Monoclinic Zr3Pd2Ni2BiSb3 from first principles

Zr3Pd2Ni2BiSb3 was modelled from Zr3Pd2Ni2Bi4 (Pm) by replacing 75% of the Bi by Sb in an ordered pattern.

We optimised the atoms and lattice with plane-wave r2SCAN in VASP, keeping the symmetry. We then ran the hybrid HSE06 (VASP) on the result. For comparison we relaxed it with PBEsol (VASP) and the machine-learned potential PET-OMat-S.

Computing times, on virtual CPUs of a shared Intel Xeon server
Method | k-points | One run
r2SCAN (VASP) | 4×7×4 | not given
PBEsol (VASP) | 4×7×4 | not given
HSE06 (VASP) | 6×8×6 | not given
PET-OMat-S | n/a | under 1 s on 1 CPU
PBEsol+DMFT (w2dynamics) | 8×6×4 | 16 min on 16 CPUs
One run is the wall time to compute the 11-atom cell from scratch, at fixed geometry with those k-points, plus any analysis of its bands, orbitals and charges, which differs between methods. HSE06 (VASP) takes its exact exchange from every second k-point along each axis. DMFT's k-points and times are for primitive cells, which can have fewer atoms, and one run covers its bands and all the iterations of its loop.

The properties listed below are for a state with no moment on Ni. HSE06 tends to make a metal's bands too wide and its moments too large, so a GGA is often nearer to measurement. The density of states is a broadened average over interpolated bands, and can be 20% or more from the value at the Fermi level itself.

Monoclinic, Pm (No. 6), with a = 6.981 Å, b = 4.244 Å, c = 7.603 Å, β = 93.2°
Ni 1a (0.632, 0, 0.326), 1b (0.426, 1/2, 0.197)
Zr 1a (0.022, 0, 0.016), 1a (0.548, 0, 0.978), 1b (0.499, 1/2, 0.548)
Pd 1a (0.209, 0, 0.669), 1b (0.786, 1/2, 0.839)
Sb 1a (0.811, 0, 0.633), 1a (0.268, 0, 0.333), 1b (0.266, 1/2, 0.877)
Bi 1b (0.813, 1/2, 0.215)

Property | r2SCAN | HSE06 | PBEsol | PET-OMat-S
Formation energy (eV/atom) | −0.611 | n/a | −0.597 | −0.545
Volume per atom (Å³) | 20.44 | n/a | 19.84 | 20.65
Bulk modulus (GPa) | n/a | n/a | n/a | 96
Density of states within 0.4 eV of E_F (states/eV per atom) | 0.42 | 0.29 | 0.49 | n/a

It has no band gap in r2SCAN, and the states at the Fermi level are mainly Zr d and Ni d. It has none in HSE06 either. Dynamical mean-field theory (PBEsol+DMFT in w2dynamics; U = 8.5 eV and J = 0.93 eV on Ni d; U = 5.1 eV and J = 0.7 eV on Pd d; a static U of 2 eV on Sb p) describes the paramagnet at 600 K. Such results depend on U and J, and some true Mott insulators stay metals. The paramagnet is a Fermi liquid. It has a mass enhancement of 1.1 and no large unscreened d moment.

At 0 K, PET-OMat-S finds no imaginary vibration in a supercell of 44 atoms.